Relaxed structures: AsSbSTe2

Films of AsSbSTe2 with (010) faces were cut to different thicknesses. Each has the bulk's composition, and bare surfaces. Indices refer to the conventional cell of the ordered crystal (C2/m). The in-plane lattice was held at the bulk's, and all atoms relaxed.

AsSbSTe2 (C2/m), relaxed in PBE (VASP):
{"group": "C2/m", "cell": {"a": 20.524, "b": 4.101, "c": 7.089, "beta": 97.77}, "sites": [["As", "4i", 0.0996, 0, 0.6848], ["S", "4i", 0.161, 0, 0.4179], ["Sb", "4i", 0.0973, 0.5, 0.2118], ["Te", "2a", 0, 0, 0], ["Te", "2d", 0, 0.5, 0.5], ["Te", "4i", 0.1799, 0.5, 0.8736]]}

The (010) surface of AsSbSTe2 (C2/m), 4.0 Å film, relaxed in PBE (VASP):
20
Lattice="7.0886 -0.0607 0 -2.5978 20.3523 0 0 0 15.024" pbc="T T F"
Te -1.299 10.176 5.6
As 1.77 8.271 6.001
As 2.721 12.02 6.001
S 3.649 6.898 6.098
S 0.842 13.393 6.098
Te 3.544 -0.03 7.159
Sb 0.688 1.91 7.445
Te 0.332 6.574 7.412
Te 4.159 13.718 7.412
Sb 3.803 18.381 7.445
Te 5.457 3.542 7.612
Sb 5.102 8.205 7.579
Sb -0.611 12.087 7.579
Te -0.967 16.75 7.612
Te 2.245 10.146 7.865
S 2.141 3.217 8.926
S 2.35 17.075 8.926
As 4.019 1.844 9.023
As 0.471 18.448 9.023
Te 0 0 9.424

The (010) surface of AsSbSTe2 (C2/m), 6.1 Å film, relaxed in PBE (VASP):
30
Lattice="7.0886 -0.0607 0 -2.5978 20.3523 0 0 0 17.0481" pbc="T T F"
Te -1.299 10.176 6.359
Te 3.544 -0.03 6.517
Sb 0.905 2.163 6.56
Te 5.758 3.605 6.609
Te -1.267 16.687 6.609
Sb 3.586 18.129 6.56
S 3.345 6.84 6.703
As 1.528 7.962 6.699
As 2.963 12.33 6.699
S 1.146 13.451 6.703
Te 0 0 8.524
As 4.352 1.639 8.524
S 2.287 3.148 8.524
Te 0.09 6.52 8.524
Sb 4.876 8.441 8.524
Te 2.245 10.146 8.524
Sb -0.385 11.851 8.524
Te 4.401 13.772 8.524
S 2.204 17.144 8.524
As 0.139 18.653 8.524
S 3.345 6.84 10.345
As 1.528 7.962 10.349
As 2.963 12.33 10.349
S 1.146 13.451 10.345
Te 5.758 3.605 10.439
Te -1.267 16.687 10.439
Te 3.544 -0.03 10.531
Sb 0.905 2.163 10.488
Sb 3.586 18.129 10.488
Te -1.299 10.176 10.689

The (010) surface of AsSbSTe2 (C2/m), 8.1 Å film, relaxed in PBE (VASP):
40
Lattice="7.0886 -0.0607 0 -2.5978 20.3523 0 0 0 19.0721" pbc="T T F"
Te 3.544 -0.03 4.703
Sb 0.772 1.905 4.961
Sb 3.719 18.386 4.961
Te 5.587 3.593 5.136
Te -1.097 16.698 5.136
S 2.223 3.263 6.397
S 2.268 17.028 6.397
As 4.14 1.919 6.531
As 0.351 18.373 6.531
Te 0 0 6.959
Te -1.299 10.176 7.574
S 3.614 6.935 7.658
As 1.674 8.205 7.691
As 2.816 12.087 7.691
S 0.877 13.357 7.658
Te 0.327 6.624 9.33
Te 4.164 13.668 9.33
Sb 4.948 8.103 9.401
Sb -0.457 12.188 9.401
Te 2.245 10.146 9.474
Te 3.544 -0.03 9.598
Sb 0.842 2.012 9.671
Te 5.463 3.492 9.742
Te -0.972 16.8 9.742
Sb 3.649 18.279 9.671
As 4.115 1.911 11.381
S 2.176 3.18 11.414
S 2.315 17.111 11.414
As 0.376 18.381 11.381
Te 0 0 11.498
Te -1.299 10.176 12.113
As 1.65 8.197 12.541
As 2.841 12.095 12.541
S 3.567 6.852 12.675
S 0.924 13.44 12.675
Te 0.202 6.522 13.936
Te 4.288 13.77 13.936
Sb 5.018 8.21 14.111
Sb -0.527 12.081 14.111
Te 2.245 10.146 14.369
